Relaxed structures: Co2ZrSi2

In Co2ZrSi2, one Co atom in 10 was replaced by Ge or In. All runs used one cell of 25 atoms, in which the atoms and the lattice relaxed.

Ge substituting for Co in Co2ZrSi2 (I4/mmm), 1 in 10, relaxed in r2SCAN:
{"group": "I-4", "cell": {"a": 8.316, "c": 9.756}, "sites": [["Co", "2b", 0, 0, 0.5], ["Co", "8g", 0.0968, 0.7062, 0.9974], ["Co", "8g", 0.1008, 0.6996, 0.5028], ["Ge", "2a", 0, 0, 0], ["Si", "4f", 0, 0.5, 0.6276], ["Si", "8g", 0.1002, 0.2032, 0.3774], ["Si", "8g", 0.106, 0.2136, 0.1381], ["Zr", "2c", 0, 0.5, 0.25], ["Zr", "8g", 0.0976, 0.1983, 0.746]]}

Ge substituting for Co in Co2ZrSi2 (I4/mmm), 1 in 10, relaxed in PBEsol:
{"group": "I-4", "cell": {"a": 8.286, "c": 9.73}, "sites": [["Co", "2b", 0, 0, 0.5], ["Co", "8g", 0.0964, 0.7065, 0.9972], ["Co", "8g", 0.1009, 0.6996, 0.5032], ["Ge", "2a", 0, 0, 0], ["Si", "4f", 0, 0.5, 0.628], ["Si", "8g", 0.0999, 0.2036, 0.3773], ["Si", "8g", 0.1063, 0.2141, 0.1387], ["Zr", "2c", 0, 0.5, 0.25], ["Zr", "8g", 0.0975, 0.1983, 0.7461]]}

In substituting for Co in Co2ZrSi2 (I4/mmm), 1 in 10, relaxed in r2SCAN:
{"group": "I-4", "cell": {"a": 8.394, "c": 9.791}, "sites": [["Co", "2b", 0, 0, 0.5], ["Co", "8g", 0.0987, 0.7004, 0.9965], ["Co", "8g", 0.0997, 0.7008, 0.5041], ["In", "2a", 0, 0, 0], ["Si", "4f", 0, 0.5, 0.6278], ["Si", "8g", 0.0999, 0.203, 0.3776], ["Si", "8g", 0.1092, 0.2206, 0.1396], ["Zr", "2c", 0, 0.5, 0.25], ["Zr", "8g", 0.097, 0.2001, 0.743]]}

In substituting for Co in Co2ZrSi2 (I4/mmm), 1 in 10, relaxed in PBEsol:
{"group": "I-4", "cell": {"a": 8.36, "c": 9.761}, "sites": [["Co", "2b", 0, 0, 0.5], ["Co", "8g", 0.0984, 0.7008, 0.9965], ["Co", "8g", 0.0996, 0.7008, 0.5046], ["In", "2a", 0, 0, 0], ["Si", "4f", 0, 0.5, 0.6283], ["Si", "8g", 0.0995, 0.2031, 0.3773], ["Si", "8g", 0.1094, 0.2209, 0.1397], ["Zr", "2c", 0, 0.5, 0.25], ["Zr", "8g", 0.0971, 0.2001, 0.7433]]}
